Relaxed structures: BaTiO3

In BaTiO3, a fraction x of the Ba atoms was replaced by Sr. Every composition used one cell of 10 atoms with 2 of these sites, and the atoms and the lattice relaxed.

BaSrTi2O6 (R3m), relaxed in PBE (VASP):
{"group": "R3m", "cell": {"a": 5.664, "c": 13.964}, "sites": [["Ba", "3a", 0, 0, 0.4996], ["O", "9b", 0.1677, 0.3355, 0.8418], ["O", "9b", 0.1689, 0.3378, 0.3405], ["Sr", "3a", 0, 0, 0.9951], ["Ti", "3a", 0, 0, 0.2437], ["Ti", "3a", 0, 0, 0.7434]]}
